Monoclinic Ca2Zr3O8 from first principles

The starting structure is a calculated one from the Open Quantum Materials Database.

How was it computed?
The geometry is from r2SCAN (VASP, 520 eV cutoff) under symmetry constraints. Single-point runs followed with the hybrid HSE06 (VASP). Values from PBEsol (GPAW) and the machine-learned potential SevenNet-l3i5 follow a separate relaxation.

Computing times, on virtual CPUs of a shared Intel Xeon server
Method | k-points | One run
r2SCAN (VASP) | 5×5×5 | not given
PBEsol (GPAW) | 5×5×5 | 5.4 min on 8 CPUs
HSE06 (VASP) | 3×3×3 | not given
SevenNet-l3i5 | n/a | 1.1 s on 1 CPU
One run is the wall time to compute the 13-atom cell from scratch, at fixed geometry with those k-points, plus any analysis of its bands, orbitals and charges, which differs between methods.

What does the calculation predict?
Property | Method and value
Band gap (eV) | r2SCAN gives 4.31, HSE06 gives 5.41, PBEsol gives 3.78
Formation energy (eV/atom) | r2SCAN gives −3.621, PBEsol gives −3.384, SevenNet-l3i5 gives −3.242
Volume per atom (Å³) | r2SCAN gives 14.38, PBEsol gives 14.05, SevenNet-l3i5 gives 14.76
Bulk modulus (GPa) | SevenNet-l3i5 gives 108
Harmonic-mean electron mass (m_e) | r2SCAN gives 1.100, PBEsol gives 1.044
Shear modulus (GPa) | SevenNet-l3i5 gives 45
Debye temperature from elasticity (K) | SevenNet-l3i5 gives 446
Highest TO phonon at Γ (cm⁻¹) | SevenNet-l3i5 gives 615

In r2SCAN the gap is indirect; the valence edge is mainly O p; the conduction edge is mainly Zr d. The force field rigid-ion Morse disagrees on the highest TO phonon at Γ, giving 782 cm⁻¹.

What is known of its stability?
At 0 K, PBEsol in the program VASP finds no imaginary vibration at the zone centre.

Where are the atoms?
Monoclinic, C2/m (No. 12), with a = 11.327 Å, b = 6.522 Å, c = 5.428 Å, β = 111.2°
O 4i (0.1016, 0, 0.414), 4i (0.3967, 0, 0.568), 8j (0.3894, 0.282, 0.103)
Ca 4i (0.7203, 0, 0.152)
Zr 2a (0, 0, 0), 4h (0, 0.264, 1/2)

Ca has 6 O at 2.35 to 2.49 Å; Zr has 6 O at 2.05 to 2.21 Å.